MgSc2NbO6 (R32)

MgSc2NbO6 was derived from SrSc2HfO6 (R32; itself made from LaAlO3 by substitution) by replacing Hf by Nb, then replacing Sr by Mg.

We optimised the atoms and lattice with plane-wave PBEsol, keeping the symmetry. For comparison we relaxed it with the machine-learned potential SevenNet-l3i5.

Computing times, on virtual CPUs of a shared Intel Xeon (Granite Rapids) server
Method | k-points | One run
PBEsol | 7×7×7 | 24 s on 1 CPU
r2SCAN | 7×7×7 | 45 s on 1 CPU
SevenNet-l3i5 | n/a | under 1 s on 1 CPU
One run is the wall time to compute the 10-atom cell from scratch, at fixed geometry with those k-points, plus any analysis of its bands, orbitals and charges, which differs between methods.

A machine-learned potential finds that this structure, once disturbed, distorts and gains at least 141 meV per atom. The density of states is a broadened average over interpolated bands, and can be 20% or more from the value at the Fermi level itself.

The crystal is trigonal (R32). Its primitive cell in POSCAR format:
MgSc2NbO6
1.0
2.7297 1.576 4.522
-2.7297 1.576 4.522
0 -3.152 4.522
O Sc Mg Nb
6 2 1 1
Direct
0.6531 0 0.3469
0 0.3469 0.6531
0.3469 0.6531 0
0.8573 0.5 0.1427
0.1427 0.8573 0.5
0.5 0.1427 0.8573
0.7609 0.7609 0.7609
0.2391 0.2391 0.2391
0.5 0.5 0.5
0 0 0

At 0 K, SevenNet-l3i5 finds it unstable, with imaginary vibration at the zone centre (down to 221i cm⁻¹).

Method | Formation energy (eV/atom) | Volume per atom (Å³) | Density of states at E_F (states/eV per atom)
PBEsol | −2.878 | 11.67 | 0.41
SevenNet-l3i5 | −2.830 | 12.22 | n/a

It has no band gap in PBEsol, and the states at the Fermi level are mainly Nb d.